Crystal record: CaCuZn2Se4 (I-42m)

This crystal was derived from MgCuZn2Se4 (I-42m) by replacing Mg by Ca.

Method
The geometry is from r2SCAN (VASP, 500 eV cutoff) under symmetry constraints. Values from PBEsol (GPAW) and the machine-learned potential PET-OMat-S follow a separate relaxation.

Computing times, on virtual CPUs of a shared Intel Xeon server
Method | k-points | One run
r2SCAN (VASP) | 9×9×9 | not given
PBEsol (GPAW) | 9×9×9 | 2.8 min on 6 CPUs
TASK (VASP) | 9×9×9 | not given
PET-OMat-S | n/a | under 1 s on 1 CPU
One run is the wall time to compute the 8-atom cell from scratch, at fixed geometry with those k-points, plus any analysis of its bands, orbitals and charges, which differs between methods.

The density of states is a broadened average over interpolated bands, and can be 20% or more from the value at the Fermi level itself.

Structure
data_CaCuZn2Se4
_symmetry_space_group_name_H-M 'I-42m'
_symmetry_Int_Tables_number 121
_cell_length_a 5.766
_cell_length_b 5.766
_cell_length_c 11.999
_cell_angle_alpha 90
_cell_angle_beta 90
_cell_angle_gamma 90
loop_
_atom_site_label
_atom_site_fract_x
_atom_site_fract_y
_atom_site_fract_z
Ca1 0 0 0.5
Cu1 0 0 0
Zn1 0 0.5 0.25
Se1 0.2814 0.2814 0.3641

Properties
Property | Method and value
Formation energy (eV/atom) | r2SCAN gives −0.860, PBEsol gives −0.688, PET-OMat-S gives −0.736
Volume per atom (Å³) | r2SCAN gives 24.93, PBEsol gives 24.37, PET-OMat-S gives 25.58
Bulk modulus (GPa) | PET-OMat-S gives 49
Density of states at E_F (states/eV per atom) | r2SCAN gives 0.97, PBEsol gives 0.93

It has no band gap in r2SCAN, and the states at the Fermi level are mainly Se p and Cu d.

Stability
At 0 K, PET-OMat-S finds no imaginary vibration in a supercell of 64 atoms.